Trigonal PbSiN2 from first principles

The starting structure is that of BN (F-43m), with B replaced by equal parts of Pb and Si in one ordered arrangement.

PBE+D3(BJ): plane-wave DFT (VASP), gave the structure
HSE06@PBE: hybrid DFT (GPAW), at the PBE+D3(BJ) geometry
PET-MAD-S 1.6+D3(BJ): machine-learned potential, relaxed for itself

Computing times, on virtual CPUs of a shared server
Method | k-points | One run
PBE+D3(BJ) (VASP) | 11×11×11 | not given
rSCAN (VASP) | 11×11×11 | not given
HSE06@PBE (GPAW) | 6×6×6 | 12 min on 4 CPUs
PET-MAD-S 1.6+D3(BJ) | n/a | under 1 s on 1 CPU
One run is the wall time to compute the 4-atom cell from scratch, at fixed geometry with those k-points, plus any analysis of its bands, orbitals and charges, which differs between methods.

Spin-orbit coupling is left out of the properties listed below, though the crystal holds Pb. In PBE+D3(BJ), the valence edge lies off the points of symmetry and was only roughly located, which at times puts the hole mass 10% or more off.

data_PbSiN2
_symmetry_space_group_name_H-M 'R3m'
_symmetry_Int_Tables_number 160
_cell_length_a 3.125
_cell_length_b 3.125
_cell_length_c 21.334
_cell_angle_alpha 90
_cell_angle_beta 90
_cell_angle_gamma 120
loop_
_atom_site_label
_atom_site_fract_x
_atom_site_fract_y
_atom_site_fract_z
N1 0 0 0.3435
N2 0 0 0.9074
Si1 0 0 0.9877
Pb1 0 0 0.5113

Property | Method and value
Band gap (eV) | PBE+D3(BJ) gives 1.11, HSE06@PBE gives 1.78
Formation energy (eV/atom) | PBE+D3(BJ) gives −0.179, PET-MAD-S 1.6+D3(BJ) gives −0.261
Volume per atom (Å³) | PBE+D3(BJ) gives 15.03, PET-MAD-S 1.6+D3(BJ) gives 15.02
Harmonic-mean electron mass (m_e) | PBE+D3(BJ) gives 0.400
Harmonic-mean hole mass (m_e) | PBE+D3(BJ) gives 0.56

In PBE+D3(BJ) the gap is indirect; the valence edge is mainly N p; the conduction edge is mainly Pb p and N p.

At 0 K, PBE+D3(BJ) finds it unstable against strain, though PBE+D3(BJ) in the program Quantum ESPRESSO finds no imaginary vibration at the zone centre.